Relaxed structures: Sc2AlBN4

In Sc2AlBN4 at 8 GPa, every Al atom was replaced by Y or In. Each began in the structure of Sc2AlBN4, and the atoms and the lattice relaxed at 8 GPa within its symmetry.

Sc2YBN4 (P3m1), at 8 GPa, relaxed in PBEsol (VASP):
{"group": "P3m1", "cell": {"a": 3.369, "c": 10.245}, "sites": [["B", "1b", "1/3", "2/3", 0.5212], ["N", "1b", "1/3", "2/3", 0.2109], ["N", "1b", "1/3", "2/3", 0.6596], ["N", "1c", "2/3", "1/3", 0.4803], ["N", "1c", "2/3", "1/3", 0.9083], ["Sc", "1c", "2/3", "1/3", 0.2789], ["Sc", "1c", "2/3", "1/3", 0.7083], ["Y", "1b", "1/3", "2/3", 0.9925]]}

Sc2InBN4 (P3m1), at 8 GPa, relaxed in PBEsol (VASP):
{"group": "P3m1", "cell": {"a": 3.312, "c": 10.186}, "sites": [["B", "1b", "1/3", "2/3", 0.5182], ["In", "1b", "1/3", "2/3", 0.9981], ["N", "1b", "1/3", "2/3", 0.2059], ["N", "1b", "1/3", "2/3", 0.6578], ["N", "1c", "2/3", "1/3", 0.4766], ["N", "1c", "2/3", "1/3", 0.9159], ["Sc", "1c", "2/3", "1/3", 0.2736], ["Sc", "1c", "2/3", "1/3", 0.7138]]}
